Relaxed structures: TaVSi6C8

A uniaxial stress strained TaVSi6C8 along [100]. Positive strain is tensile. Indices refer to the conventional cell of the ordered crystal (Pm). On the hexagonal axes of the simpler crystal in which V and Ta aren't told apart, [100] is of the type <10-10>. The atoms and the rest of the lattice relaxed, so that the only stress is the imposed one.

TaVSi6C8 (Pm), spin-polarized, relaxed in r2SCAN (VASP):
{"group": "Pm", "cell": {"a": 5.389, "b": 3.115, "c": 10.635, "beta": 100.29}, "sites": [["C", "1a", 0.0033, 0, 0.9871], ["C", "1a", 0.2507, 0, 0.7448], ["C", "1a", 0.5006, 0, 0.5051], ["C", "1a", 0.76, 0, 0.2657], ["C", "1b", 0.2344, 0.5, 0.2674], ["C", "1b", 0.5014, 0.5, 0.9812], ["C", "1b", 0.7521, 0.5, 0.746], ["C", "1b", 0.9998, 0.5, 0.5062], ["Si", "1a", 0.3118, 0, 0.9272], ["Si", "1a", 0.5651, 0, 0.6878], ["Si", "1a", 0.8147, 0, 0.447], ["Si", "1b", 0.0639, 0.5, 0.6875], ["Si", "1b", 0.3112, 0.5, 0.4477], ["Si", "1b", 0.819, 0.5, 0.9292], ["Ta", "1b", 0.5474, 0.5, 0.1817], ["V", "1a", 0.0645, 0, 0.1882]]}

TaVSi6C8 (Pm), spin-polarized, relaxed in PBEsol (GPAW):
{"group": "Pm", "cell": {"a": 5.387, "b": 3.115, "c": 10.606, "beta": 100.08}, "sites": [["C", "1a", 0.2491, 0, 0.7453], ["C", "1a", 0.5007, 0, 0.5045], ["C", "1a", 0.7673, 0, 0.2643], ["C", "1a", 0.9997, 0, 0.9887], ["C", "1b", 0.236, 0.5, 0.2655], ["C", "1b", 0.4983, 0.5, 0.9823], ["C", "1b", 0.7505, 0.5, 0.7464], ["C", "1b", 0.9998, 0.5, 0.5058], ["Si", "1a", 0.3092, 0, 0.9284], ["Si", "1a", 0.5638, 0, 0.688], ["Si", "1a", 0.8154, 0, 0.4464], ["Si", "1b", 0.0628, 0.5, 0.6878], ["Si", "1b", 0.3117, 0.5, 0.4471], ["Si", "1b", 0.8166, 0.5, 0.9302], ["Ta", "1b", 0.5511, 0.5, 0.1821], ["V", "1a", 0.0679, 0, 0.1871]]}

TaVSi6C8 (Pm), -3% uniaxial strain along [100], spin-polarized, relaxed in r2SCAN (VASP):
{"group": "Pm", "cell": {"a": 5.227, "b": 3.139, "c": 10.682, "beta": 100.58}, "sites": [["C", "1a", 0.2489, 0, 0.7449], ["C", "1a", 0.4997, 0, 0.5056], ["C", "1a", 0.7631, 0, 0.2673], ["C", "1a", 0.9991, 0, 0.9873], ["C", "1b", 0.2362, 0.5, 0.2681], ["C", "1b", 0.4971, 0.5, 0.9808], ["C", "1b", 0.7505, 0.5, 0.7461], ["C", "1b", 0.999, 0.5, 0.5066], ["Si", "1a", 0.3103, 0, 0.9265], ["Si", "1a", 0.5653, 0, 0.6876], ["Si", "1a", 0.8155, 0, 0.4474], ["Si", "1b", 0.0643, 0.5, 0.6871], ["Si", "1b", 0.3123, 0.5, 0.4477], ["Si", "1b", 0.8174, 0.5, 0.9286], ["Ta", "1b", 0.5524, 0.5, 0.181], ["V", "1a", 0.0689, 0, 0.1875]]}

TaVSi6C8 (Pm), -3% uniaxial strain along [100], spin-polarized, relaxed in PBEsol (GPAW):
{"group": "Pm", "cell": {"a": 5.226, "b": 3.142, "c": 10.665, "beta": 100.53}, "sites": [["C", "1a", 0.2479, 0, 0.7454], ["C", "1a", 0.4995, 0, 0.5053], ["C", "1a", 0.7676, 0, 0.2658], ["C", "1a", 0.9974, 0, 0.9891], ["C", "1b", 0.2356, 0.5, 0.2664], ["C", "1b", 0.4955, 0.5, 0.9819], ["C", "1b", 0.7496, 0.5, 0.7466], ["C", "1b", 0.9986, 0.5, 0.5062], ["Si", "1a", 0.3092, 0, 0.9274], ["Si", "1a", 0.5649, 0, 0.6877], ["Si", "1a", 0.8157, 0, 0.4467], ["Si", "1b", 0.0639, 0.5, 0.6873], ["Si", "1b", 0.3127, 0.5, 0.4471], ["Si", "1b", 0.8166, 0.5, 0.9295], ["Ta", "1b", 0.554, 0.5, 0.1813], ["V", "1a", 0.0712, 0, 0.1864]]}

TaVSi6C8 (Pm), -1.5% uniaxial strain along [100], spin-polarized, relaxed in r2SCAN (VASP):
{"group": "Pm", "cell": {"a": 5.308, "b": 3.126, "c": 10.661, "beta": 100.44}, "sites": [["C", "1a", 0.0019, 0, 0.9873], ["C", "1a", 0.25, 0, 0.7448], ["C", "1a", 0.5003, 0, 0.5054], ["C", "1a", 0.7608, 0, 0.2664], ["C", "1b", 0.2347, 0.5, 0.2679], ["C", "1b", 0.4998, 0.5, 0.981], ["C", "1b", 0.7516, 0.5, 0.7461], ["C", "1b", 0.9994, 0.5, 0.5064], ["Si", "1a", 0.3114, 0, 0.9268], ["Si", "1a", 0.5654, 0, 0.6877], ["Si", "1a", 0.815, 0, 0.4472], ["Si", "1b", 0.0642, 0.5, 0.6872], ["Si", "1b", 0.3117, 0.5, 0.4478], ["Si", "1b", 0.8187, 0.5, 0.929], ["Ta", "1b", 0.549, 0.5, 0.1812], ["V", "1a", 0.0662, 0, 0.188]]}

TaVSi6C8 (Pm), -1.5% uniaxial strain along [100], spin-polarized, relaxed in PBEsol (GPAW):
{"group": "Pm", "cell": {"a": 5.307, "b": 3.128, "c": 10.64, "beta": 100.36}, "sites": [["C", "1a", 0, 0, 0.9889], ["C", "1a", 0.249, 0, 0.7453], ["C", "1a", 0.5, 0, 0.5049], ["C", "1a", 0.7657, 0, 0.265], ["C", "1b", 0.2346, 0.5, 0.2661], ["C", "1b", 0.4982, 0.5, 0.9821], ["C", "1b", 0.7506, 0.5, 0.7465], ["C", "1b", 0.9991, 0.5, 0.506], ["Si", "1a", 0.3103, 0, 0.9278], ["Si", "1a", 0.5647, 0, 0.6879], ["Si", "1a", 0.8151, 0, 0.4466], ["Si", "1b", 0.0636, 0.5, 0.6875], ["Si", "1b", 0.3118, 0.5, 0.4471], ["Si", "1b", 0.8177, 0.5, 0.9299], ["Ta", "1b", 0.5512, 0.5, 0.1816], ["V", "1a", 0.0683, 0, 0.1868]]}

TaVSi6C8 (Pm), +1.5% uniaxial strain along [100], spin-polarized, relaxed in r2SCAN (VASP):
{"group": "Pm", "cell": {"a": 5.47, "b": 3.106, "c": 10.608, "beta": 100.18}, "sites": [["C", "1a", 0.0043, 0, 0.9871], ["C", "1a", 0.2512, 0, 0.7449], ["C", "1a", 0.5009, 0, 0.5048], ["C", "1a", 0.7595, 0, 0.2651], ["C", "1b", 0.0002, 0.5, 0.506], ["C", "1b", 0.2345, 0.5, 0.2669], ["C", "1b", 0.5026, 0.5, 0.9815], ["C", "1b", 0.7524, 0.5, 0.7459], ["Si", "1a", 0.3119, 0, 0.9277], ["Si", "1a", 0.5648, 0, 0.6879], ["Si", "1a", 0.8146, 0, 0.4469], ["Si", "1b", 0.0636, 0.5, 0.6876], ["Si", "1b", 0.3109, 0.5, 0.4476], ["Si", "1b", 0.8193, 0.5, 0.9295], ["Ta", "1b", 0.5463, 0.5, 0.1822], ["V", "1a", 0.063, 0, 0.1884]]}

TaVSi6C8 (Pm), +1.5% uniaxial strain along [100], spin-polarized, relaxed in PBEsol (GPAW):
{"group": "Pm", "cell": {"a": 5.468, "b": 3.105, "c": 10.576, "beta": 99.95}, "sites": [["C", "1a", 0.001, 0, 0.9886], ["C", "1a", 0.2497, 0, 0.7454], ["C", "1a", 0.5011, 0, 0.5042], ["C", "1a", 0.7669, 0, 0.2635], ["C", "1b", 0.0003, 0.5, 0.5056], ["C", "1b", 0.2357, 0.5, 0.265], ["C", "1b", 0.4998, 0.5, 0.9825], ["C", "1b", 0.7509, 0.5, 0.7463], ["Si", "1a", 0.3095, 0, 0.9289], ["Si", "1a", 0.5635, 0, 0.6882], ["Si", "1a", 0.8153, 0, 0.4462], ["Si", "1b", 0.0624, 0.5, 0.688], ["Si", "1b", 0.3112, 0.5, 0.447], ["Si", "1b", 0.8168, 0.5, 0.9306], ["Ta", "1b", 0.5496, 0.5, 0.1826], ["V", "1a", 0.0662, 0, 0.1874]]}

TaVSi6C8 (Pm), +3% uniaxial strain along [100], spin-polarized, relaxed in r2SCAN (VASP):
{"group": "Pm", "cell": {"a": 5.55, "b": 3.098, "c": 10.583, "beta": 100.11}, "sites": [["C", "1a", 0.0051, 0, 0.987], ["C", "1a", 0.2515, 0, 0.7449], ["C", "1a", 0.5012, 0, 0.5045], ["C", "1a", 0.7588, 0, 0.2646], ["C", "1b", 0.0006, 0.5, 0.5059], ["C", "1b", 0.2348, 0.5, 0.2663], ["C", "1b", 0.5036, 0.5, 0.9818], ["C", "1b", 0.7527, 0.5, 0.7459], ["Si", "1a", 0.312, 0, 0.9281], ["Si", "1a", 0.5646, 0, 0.688], ["Si", "1a", 0.8147, 0, 0.4467], ["Si", "1b", 0.0635, 0.5, 0.6878], ["Si", "1b", 0.3106, 0.5, 0.4474], ["Si", "1b", 0.8196, 0.5, 0.9298], ["Ta", "1b", 0.5453, 0.5, 0.1827], ["V", "1a", 0.0614, 0, 0.1886]]}

TaVSi6C8 (Pm), +3% uniaxial strain along [100], spin-polarized, relaxed in PBEsol (GPAW):
{"group": "Pm", "cell": {"a": 5.549, "b": 3.095, "c": 10.529, "beta": 99.53}, "sites": [["C", "1a", 0.248, 0, 0.7456], ["C", "1a", 0.5021, 0, 0.5036], ["C", "1a", 0.7754, 0, 0.2625], ["C", "1a", 0.9959, 0, 0.9885], ["C", "1b", 0.0013, 0.5, 0.5055], ["C", "1b", 0.2407, 0.5, 0.2643], ["C", "1b", 0.4955, 0.5, 0.9829], ["C", "1b", 0.7488, 0.5, 0.7462], ["Si", "1a", 0.305, 0, 0.9299], ["Si", "1a", 0.5615, 0, 0.6882], ["Si", "1a", 0.817, 0, 0.4457], ["Si", "1b", 0.0606, 0.5, 0.6884], ["Si", "1b", 0.3119, 0.5, 0.447], ["Si", "1b", 0.8128, 0.5, 0.9308], ["Ta", "1b", 0.5527, 0.5, 0.1831], ["V", "1a", 0.0707, 0, 0.1879]]}

TaVSi6C8 (Pm), +3% uniaxial strain along [100], other dimensions held, spin-polarized, relaxed in r2SCAN (VASP):
{"group": "Pm", "cell": {"a": 5.551, "b": 3.115, "c": 10.645, "beta": 100.58}, "sites": [["C", "1a", 0.0074, 0, 0.9869], ["C", "1a", 0.2523, 0, 0.7448], ["C", "1a", 0.5003, 0, 0.5047], ["C", "1a", 0.756, 0, 0.265], ["C", "1b", 0.2346, 0.5, 0.2663], ["C", "1b", 0.5055, 0.5, 0.982], ["C", "1b", 0.7534, 0.5, 0.7459], ["C", "1b", 0.9998, 0.5, 0.5059], ["Si", "1a", 0.3136, 0, 0.9277], ["Si", "1a", 0.5651, 0, 0.6879], ["Si", "1a", 0.8132, 0, 0.4469], ["Si", "1b", 0.0639, 0.5, 0.6877], ["Si", "1b", 0.3096, 0.5, 0.4472], ["Si", "1b", 0.8213, 0.5, 0.9298], ["Ta", "1b", 0.5444, 0.5, 0.1827], ["V", "1a", 0.0598, 0, 0.1888]]}

TaVSi6C8 (Pm), +3% uniaxial strain along [100], other dimensions held, spin-polarized, relaxed in PBEsol (GPAW):
{"group": "Pm", "cell": {"a": 5.549, "b": 3.116, "c": 10.616, "beta": 100.38}, "sites": [["C", "1a", 0.0054, 0, 0.9886], ["C", "1a", 0.2513, 0, 0.7453], ["C", "1a", 0.5003, 0, 0.504], ["C", "1a", 0.7625, 0, 0.2629], ["C", "1b", 0.2336, 0.5, 0.2645], ["C", "1b", 0.504, 0.5, 0.9829], ["C", "1b", 0.7525, 0.5, 0.7463], ["C", "1b", 0.9996, 0.5, 0.5054], ["Si", "1a", 0.3123, 0, 0.9291], ["Si", "1a", 0.5642, 0, 0.6882], ["Si", "1a", 0.8136, 0, 0.446], ["Si", "1b", 0.063, 0.5, 0.6881], ["Si", "1b", 0.3094, 0.5, 0.4469], ["Si", "1b", 0.8195, 0.5, 0.9309], ["Ta", "1b", 0.5461, 0.5, 0.1831], ["V", "1a", 0.0626, 0, 0.1877]]}
